Relaxed structures: Ti2HfCN2

Films of Ti2HfCN2 with (10-10) faces were cut to different thicknesses. Each has the bulk's composition, and bare surfaces. Indices refer to the conventional cell of the ordered crystal (P-3m1). The in-plane lattice was held at the bulk's, and all atoms relaxed.

Ti2HfCN2 (P-3m1), relaxed in LDA (VASP):
{"group": "P-3m1", "cell": {"a": 3.067, "c": 7.411}, "sites": [["C", "1b", 0, 0, 0.5], ["Hf", "1a", 0, 0, 0], ["N", "2d", "1/3", "2/3", 0.1713], ["Ti", "2d", "1/3", "2/3", 0.6573]]}

The (10-10) surface of Ti2HfCN2 (P-3m1), 5.3 Å film, relaxed in LDA (VASP):
12
Lattice="3.0669 0 0 0 7.4114 0 0 0 17.4267" pbc="T T F"
N 0 1.267 6.677
Ti 0 4.932 6.795
Hf 1.533 0.16 7.314
C 1.533 3.829 7.404
Ti 0 2.502 8.148
N 0 6.15 8.296
N 1.533 1.261 9.131
Ti 1.533 4.909 9.279
C 0 3.582 10.023
Hf 0 7.251 10.112
Ti 1.533 2.479 10.631
N 1.533 6.145 10.75

The (10-10) surface of Ti2HfCN2 (P-3m1), 8.0 Å film, relaxed in LDA (VASP):
18
Lattice="3.0669 0 0 0 7.4114 0 0 0 20.0827" pbc="T T F"
N 0 1.307 6.688
Ti 0 4.911 6.784
Hf 1.533 0.185 7.273
C 1.533 3.814 7.433
Ti 0 2.515 8.221
N 0 6.141 8.266
N 1.533 1.258 9.119
Ti 1.533 4.91 9.249
Hf 0 0 10.041
C 0 3.706 10.041
Ti 1.533 2.502 10.834
N 1.533 6.153 10.963
N 0 1.27 11.817
Ti 0 4.897 11.861
C 1.533 3.597 12.649
Hf 1.533 7.226 12.81
Ti 0 2.5 13.298
N 0 6.104 13.395

The (10-10) surface of Ti2HfCN2 (P-3m1), 10.6 Å film, relaxed in LDA (VASP):
24
Lattice="3.0669 0 0 0 7.4114 0 0 0 22.7387" pbc="T T F"
N 0 1.307 6.692
Ti 0 4.895 6.782
Hf 1.533 0.172 7.246
C 1.533 3.808 7.435
Ti 0 2.504 8.242
N 0 6.143 8.266
N 1.533 1.258 9.111
Ti 1.533 4.892 9.253
Hf 0 0.004 10.005
C 0 3.698 10.063
Ti 1.533 2.53 10.923
N 1.533 6.15 10.936
N 0 1.261 11.803
Ti 0 4.881 11.815
C 1.533 3.713 12.676
Hf 1.533 7.407 12.734
Ti 0 2.519 13.486
N 0 6.154 13.628
N 1.533 1.268 14.473
Ti 1.533 4.907 14.497
C 0 3.604 15.303
Hf 0 7.239 15.493
Ti 1.533 2.517 15.957
N 1.533 6.104 16.047
